Magnetic moments of Na6MnO5 (I4mm)

The starting structure is that of Na6PbO5 (I4mm), with Pb replaced by Mn.

Method
VASP relaxed the atoms and the lattice in PBE+U, with PBE PAW potentials (O, Na_pv, Mn_pv), a 520 eV cutoff, Gaussian smearing of 0.05 eV, U = 3.9 eV on Mn d and 5×5×5 k-points along the computed cell's own vectors. r2SCAN was run once at that geometry, with no U, from the same starting spins. The spins are collinear and spin–orbit coupling is left out, so no moment has an orbital part. An atom's moment is the part within a sphere round it, so the atoms' moments needn't add up to the cell's. In a test, such moments on V to Ni lay typically 0.2 to 0.4 μB from measured ordered moments. In a test, a search of spin orders like the one below ended with antiparallel spins for three in four known antiferromagnets, and with parallel ones for seven in eight ferromagnets.

Computing times, on virtual CPUs of a shared Intel Xeon server
Method | k-points | Work | Runs | Total CPU time
PBE+U (VASP) | 5×5×5 | 1 cell of 12 atoms, relaxed | 6 | 1.7 h
r2SCAN (VASP) | 5×5×5 | 1 cell of 12 atoms, fixed geometry | 1 | 9.9 min
A total includes any relaxation, mostly from another method's geometry, and further runs for band edges, spin states, other properties or references, whose cells and meshes can differ.

The PBE+U formation energy is against the pure elements, each relaxed by the same method but with no U on Mn. It includes the fitted corrections of Wang et al. (2021) that the Materials Project uses: −0.687 eV for each O and −1.668 eV for each Mn. In a test on known compounds, such values lay typically 0.05 eV per atom from measured enthalpies, and over 0.18 in one case of ten. It doesn't show whether the crystal is stable against other compounds.

Results
Net spin moment of the 12-atom cell: PBE+U gives 3.00 μB, r2SCAN gives 3.00 μB
Formation energy: PBE+U gives −1.631 eV/atom
Volume: PBE+U gives 12.73 Å³ per atom

In PBE+U the state given has parallel spins, and a gap at the computed k-points. Its spins started with sizes of 5 μB on Mn. The crystal was first relaxed from a start with parallel spins, and two other patterns of signs were then tried at that geometry. The first state is the one given. The nearest other had antiparallel spins that cancel, and lay 2 meV per atom of Mn above it. So small a difference leaves the true order open. The relaxation kept the symmetry of the atoms and their starting spins. Any distortions of under 0.02 Å were then averaged out.

Structure
The crystal is tetragonal, I4mm (No. 107), with a = 7.509 Å, c = 5.417 Å. These and the sites are of the conventional cell, and the computed one has 12 atoms.

Element | Site | Position | Spin moment in PBE+U (μB) | Spin moment in r2SCAN (μB)
O | 8d | 0, 0.2556, 0.9476 | −0.04 | 0.00
O | 2a | 0, 0, 0.3672 | −0.08 | −0.01
Na | 8c | 0.2996, 0.2996, 0.0897 | 0.00 | 0.00
Na | 4b | 0, 1/2, 0.2142 | 0.00 | 0.00
Mn | 2a | 0, 0, 0.0254 | 3.18 | 2.89